Relaxed structures: Mn2Fe9Co

A uniaxial stress strained Mn2Fe9Co along [0001]. Positive strain is tensile. The atoms and the rest of the lattice relaxed, so that the only stress is the imposed one.

Mn2Fe9Co (P-6m2), -3% uniaxial strain along [0001], spin-polarized, relaxed in PBEsol (doubtful):
{"group": "P-6m2", "cell": {"a": 2.45, "c": 22.457}, "sites": [["Co", "1e", "2/3", "1/3", 0], ["Fe", "1f", "2/3", "1/3", 0.5], ["Fe", "2h", "1/3", "2/3", 0.0839], ["Fe", "2h", "1/3", "2/3", 0.2493], ["Fe", "2h", "1/3", "2/3", 0.4167], ["Fe", "2i", "2/3", "1/3", 0.1659], ["Mn", "2i", "2/3", "1/3", 0.3332]]}

Mn2Fe9Co (P-6m2), -4.5% uniaxial strain along [0001], other dimensions held, spin-polarized, relaxed in PBEsol (doubtful):
{"group": "P-6m2", "cell": {"a": 2.433, "c": 22.11}, "sites": [["Co", "1e", "2/3", "1/3", 0], ["Fe", "1f", "2/3", "1/3", 0.5], ["Fe", "2h", "1/3", "2/3", 0.0838], ["Fe", "2h", "1/3", "2/3", 0.2492], ["Fe", "2h", "1/3", "2/3", 0.4167], ["Fe", "2i", "2/3", "1/3", 0.1659], ["Mn", "2i", "2/3", "1/3", 0.3332]]}
